Relaxed structures: Ni2CuSn

In Ni2CuSn, a fraction x of the Ni atoms was replaced by Co. Every composition used one cell of 8 atoms with 4 of these sites, and the atoms and the lattice relaxed.

Ni2CuSn (P4/mmm), relaxed in LDA (CP2K):
{"group": "P4/mmm", "cell": {"a": 3.727, "c": 3.588}, "sites": [["Cu", "1a", 0, 0, 0], ["Ni", "2e", 0, 0.5, 0.5], ["Sn", "1c", 0.5, 0.5, 0]]}

CoNiCuSn (Pmmm), relaxed in PBEsol (our DFT code):
{"group": "Pmmm", "cell": {"a": 3.515, "b": 3.762, "c": 3.833}, "sites": [["Co", "1d", 0.5, 0, 0.5], ["Cu", "1a", 0, 0, 0], ["Ni", "1f", 0.5, 0.5, 0], ["Sn", "1g", 0, 0.5, 0.5]]}

CoNiCuSn (Pmmm), relaxed in r2SCAN (our DFT code):
{"group": "Pmmm", "cell": {"a": 3.52, "b": 3.78, "c": 3.848}, "sites": [["Co", "1d", 0.5, 0, 0.5], ["Cu", "1a", 0, 0, 0], ["Ni", "1f", 0.5, 0.5, 0], ["Sn", "1g", 0, 0.5, 0.5]]}

CoNiCuSn (Pmmm), relaxed in HSE06 (our DFT code):
{"group": "Pmmm", "cell": {"a": 3.443, "b": 3.819, "c": 3.9}, "sites": [["Co", "1d", 0.5, 0, 0.5], ["Cu", "1a", 0, 0, 0], ["Ni", "1f", 0.5, 0.5, 0], ["Sn", "1g", 0, 0.5, 0.5]]}

CoNiCuSn (Pmmm), relaxed in LDA (CP2K):
{"group": "Pmmm", "cell": {"a": 3.495, "b": 3.729, "c": 3.797}, "sites": [["Co", "1d", 0.5, 0, 0.5], ["Cu", "1a", 0, 0, 0], ["Ni", "1f", 0.5, 0.5, 0], ["Sn", "1g", 0, 0.5, 0.5]]}

Co3NiCu2Sn2 (Fmmm), spin-polarized, relaxed in r2SCAN (our DFT code) (doubtful):
{"group": "Fmmm", "cell": {"a": 7.414, "b": 7.492, "c": 7.672}, "sites": [["Co", "4b", 0, 0, 0.5], ["Co", "8e", 0.25, 0.25, 0], ["Cu", "8d", 0.25, 0, 0.25], ["Ni", "4a", 0, 0, 0], ["Sn", "8c", 0, 0.25, 0.25]]}
